Crystal record: B6NSb5 (P3m1)

This crystal was derived from Ga6AsSb5 (P3m1; itself made from GaSb by substitution) by replacing Ga by B, then replacing As by N.

LDA: plane-wave DFT (VASP), gave the structure
PET-OMat-S: machine-learned potential, relaxed for itself

Computing times, on virtual CPUs of a shared server
Method | k-points | One run
LDA (VASP) | 10×10×2 | 2.8 min on 1 CPU
PET-OMat-S | n/a | under 1 s on 1 CPU
One run is the wall time to compute the 12-atom cell from scratch, at fixed geometry with those k-points, plus any analysis of its bands, orbitals and charges, which differs between methods.

A machine-learned potential finds that this structure, once disturbed, distorts and gains at least 243 meV per atom. The density of states is a broadened average over interpolated bands, and can be 20% or more from the value at the Fermi level itself.

data_B6NSb5
_symmetry_space_group_name_H-M 'P3m1'
_symmetry_Int_Tables_number 156
_cell_length_a 3.577
_cell_length_b 3.577
_cell_length_c 17.244
_cell_angle_alpha 90
_cell_angle_beta 90
_cell_angle_gamma 120
loop_
_atom_site_label
_atom_site_fract_x
_atom_site_fract_y
_atom_site_fract_z
B1 0 0 0.9858
B2 0.6667 0.3333 0.8113
B3 0.3333 0.6667 0.6961
B4 0 0 0.5139
B5 0.6667 0.3333 0.3377
B6 0.3333 0.6667 0.1618
N1 0.3333 0.6667 0.7833
Sb1 0.6667 0.3333 0.9405
Sb2 0 0 0.6437
Sb3 0.6667 0.3333 0.4679
Sb4 0.3333 0.6667 0.292
Sb5 0 0 0.1161

Method | Formation energy (eV/atom) | Volume per atom (Å³) | Density of states within 0.4 eV of E_F (states/eV per atom) | Highest phonon at Γ (cm⁻¹)
LDA | 0.550 | 15.92 | 0.10 | 971
PET-OMat-S | 0.583 | 16.61 | n/a | 916

It has no band gap in LDA, and the states at the Fermi level are mainly B p and Sb p.

At 0 K, LDA finds it unstable, with imaginary vibration at the zone centre (down to 313i cm⁻¹). In LDA it is unstable against its elements.